Crystal record: K2Co3SnF12 (R-3m)

The starting structure is that of Cs2Cu3SnF12 (R-3m), with Cu replaced by Co, and Cs replaced by K.

VASP relaxed the atoms and the lattice in PBE+U, with PBE PAW potentials (F, K_sv, Co, Sn_d), a 520 eV cutoff, Gaussian smearing of 0.05 eV, U = 3.32 eV on Co d and 4×4×4 k-points along the computed cell's own vectors. r2SCAN was run once at that geometry, with no U, from the same starting spins. The spins are collinear and spin–orbit coupling is left out, so no moment has an orbital part. An atom's moment is the part within a sphere round it, so the atoms' moments needn't add up to the cell's. In a test, such moments on V to Ni lay typically 0.2 to 0.4 μB from measured ordered moments. In a test, a search of spin orders like the one below ended with antiparallel spins for three in four known antiferromagnets, and with parallel ones for seven in eight ferromagnets.

Computing times, on virtual CPUs of a shared server
Method | k-points | Work | Runs | Total CPU time
PBE+U (VASP) | 4×4×4 | 1 cell of 18 atoms, relaxed | 6 | 16 h
r2SCAN (VASP) | 4×4×4 | 1 cell of 18 atoms, fixed geometry | 1 | 4.6 h
A total includes any relaxation, mostly from another method's geometry, and further runs for band edges, spin states, other properties or references, whose cells and meshes can differ.

The PBE+U formation energy is against the pure elements, each relaxed by the same method but with no U on Co. It includes the fitted corrections of Wang et al. (2021) that the Materials Project uses: −0.462 eV for each F and −1.638 eV for each Co. In a test on known compounds, such values lay typically 0.05 eV per atom from measured enthalpies, and over 0.18 in one case of ten. It doesn't show whether the crystal is stable against other compounds.

Net spin moment of the 18-atom cell: PBE+U gives 3.00 μB, r2SCAN gives 3.05 μB
Formation energy: PBE+U gives −2.650 eV/atom
Volume: PBE+U gives 17.00 Å³ per atom

In PBE+U the state given has antiparallel spins that don't cancel, and a gap at the computed k-points. Its spins started with sizes of 4 μB on Co. The crystal was first relaxed from a start with parallel spins, and one other pattern of signs was then tried at that geometry. That lay 7 meV per atom of Co below the first state, so it was relaxed in its turn and is the one given. The first had parallel spins, with a net moment of 9.00 μB for this cell. So small a difference leaves the true order open. The relaxation kept the symmetry of the atoms and their starting spins. Any distortions of under 0.02 Å were then averaged out.

The crystal is trigonal (R-3m). Its 18-atom cell in JSON:
{"lattice_angstrom": [[3.6861, 2.1282, 6.4998], [-3.6861, 2.1282, 6.4998], [0.0, -4.2564, 6.4998]], "species": ["F", "F", "F", "F", "F", "F", "F", "F", "F", "F", "F", "F", "K", "K", "Co", "Co", "Co", "Sn"], "fractional": [[0.5829, 0.1773, 0.1773], [0.1773, 0.1773, 0.5829], [0.1773, 0.5829, 0.1773], [0.4171, 0.8227, 0.8227], [0.8227, 0.8227, 0.4171], [0.8227, 0.4171, 0.8227], [0.1825, 0.5724, 0.5724], [0.5724, 0.5724, 0.1825], [0.5724, 0.1825, 0.5724], [0.8175, 0.4276, 0.4276], [0.4276, 0.4276, 0.8175], [0.4276, 0.8175, 0.4276], [0.0892, 0.0892, 0.0892], [0.9108, 0.9108, 0.9108], [0.5, 0.5, 0.0], [0.5, 0.0, 0.5], [0.0, 0.5, 0.5], [0.5, 0.5, 0.5]]}

Spin moments in μB, in the same order of atoms:
PBE+U: 0.06 0.00 0.00 0.06 0.00 0.00 −0.01 0.02 0.02 −0.01 0.02 0.02 0.00 0.00 2.79 2.79 −2.78 0.00
r2SCAN: 0.07 0.00 0.00 0.07 0.00 0.00 −0.01 0.02 0.02 −0.01 0.02 0.02 0.00 0.00 2.75 2.75 −2.73 0.00